Relaxed structures: SnGeSi4

One point defect at a time was put into SnGeSi4: Sn vacancy; Ge vacancy; Si-on-Ge antisite. The perfect cell has 36 atoms. Its lattice was held, and the atoms relaxed.

A neutral Sn vacancy in SnGeSi4 (P-1), 36-atom cell, relaxed in PBEsol:
35
Lattice="-6.6079 -5.9953 0.003 4.2047 -5.9975 5.1099 -4.8085 -0.0021 10.2201" pbc="T T T"
Si -1.843 -2.098 1.594
Si -4.196 -6.005 1.95
Si -4.891 -3.976 3.013
Si -4.787 -7.996 3.187
Si -0.516 -2.165 3.568
Si -0.629 -6.244 3.688
Sn -7.777 -6.009 4.859
Ge -1.037 -4.152 4.858
Ge -3.527 -7.951 5.267
Sn 2.978 -5.989 5.342
Sn -3.626 -3.985 5.321
Si -4.258 -9.824 6.621
Si -4.231 -6.116 6.661
Si -4.286 -1.882 6.663
Si 0.006 -3.976 7.026
Si 0.067 -7.962 7.124
Si -6.554 -5.983 7.129
Si -7.281 -7.982 8.162
Si -0.624 -5.971 8.225
Si -7.23 -3.979 8.3
Si -2.986 -9.895 8.596
Si -2.948 -6.074 8.639
Si -2.974 -1.834 8.613
Ge -3.458 -8.007 10
Ge -10.048 -5.883 9.995
Sn -3.578 -3.958 9.988
Sn -6.069 -8.004 10.447
Ge 0.448 -5.975 10.432
Ge -6.164 -4.03 10.491
Si -6.674 -10.071 11.867
Si -6.665 -5.958 11.895
Si -2.396 -8.001 12.183
Si -2.388 -4.021 12.282
Si -3.144 -6.056 13.333
Si -5.346 -9.909 13.798

A neutral Ge vacancy in SnGeSi4 (P-1), 36-atom cell, relaxed in PBEsol:
35
Lattice="-6.6079 -5.9953 0.003 4.2047 -5.9975 5.1099 -4.8085 -0.0021 10.2201" pbc="T T T"
Si -1.836 -2.16 1.611
Si -4.223 -5.998 1.986
Si -4.828 -3.998 3.131
Si -4.845 -8.062 3.154
Si -0.59 -5.341 3.549
Si -0.536 -2.652 3.543
Sn -7.754 -6.305 4.801
Sn -1.165 -7.69 4.85
Ge -3.77 -7.968 5.327
Sn -3.287 -3.99 5.334
Sn 2.95 -6.015 5.362
Si -4.339 -9.897 6.678
Si -4.238 -6.041 6.667
Si -4.286 -1.953 6.676
Si 0.056 -7.981 7.142
Si -6.562 -5.997 7.095
Si -0.066 -3.972 7.119
Si -7.3 -7.961 8.214
Si -7.262 -3.995 8.201
Si -0.617 -5.993 8.287
Si -2.967 -10.041 8.644
Si -2.946 -6.131 8.634
Si -3.003 -1.849 8.65
Ge -3.441 -8.079 9.976
Ge -10.075 -5.912 10.026
Sn -3.596 -4.005 9.99
Ge -6.221 -4.009 10.372
Sn -6.014 -7.981 10.492
Ge 0.48 -6.036 10.455
Si -6.6 -10.103 11.806
Si -6.695 -5.855 11.835
Si -2.428 -7.995 12.163
Si -2.292 -4.02 12.239
Si -3.124 -5.967 13.303
Si -5.357 -9.947 13.791

A neutral Si-on-Ge antisite in SnGeSi4 (P-1), 36-atom cell, relaxed in PBEsol:
36
Lattice="-6.6079 -5.9953 0.003 4.2047 -5.9975 5.1099 -4.8085 -0.0021 10.2201" pbc="T T T"
Si -1.843 -2.101 1.613
Si -4.198 -6.004 1.96
Si -4.867 -4.003 3.078
Si -4.825 -7.996 3.164
Si -0.563 -5.873 3.532
Si -0.534 -2.126 3.566
Sn -1.173 -7.977 4.878
Sn -7.786 -5.997 4.88
Si -1.031 -4.008 4.887
Ge -3.771 -7.984 5.333
Sn -3.599 -4.007 5.339
Sn 2.982 -6.014 5.352
Si -4.28 -9.898 6.675
Si -4.244 -6.089 6.708
Si -4.28 -1.901 6.668
Si -0.001 -4.006 7.031
Si 0.059 -7.992 7.147
Si -6.546 -5.984 7.145
Si -7.268 -7.999 8.176
Si -0.62 -5.992 8.257
Si -7.226 -3.994 8.269
Si -2.967 -9.908 8.624
Si -2.963 -1.9 8.615
Si -2.934 -6.097 8.653
Ge -3.438 -8.012 10.001
Ge -10.041 -6.002 10.001
Sn -3.58 -3.99 9.987
Ge 0.427 -5.981 10.434
Ge -6.183 -3.989 10.444
Sn -6.038 -8.007 10.456
Si -6.652 -10.091 11.823
Si -6.685 -5.901 11.797
Si -2.395 -8.005 12.177
Si -2.343 -3.995 12.259
Si -3.067 -6.002 13.301
Si -5.336 -10.083 13.764
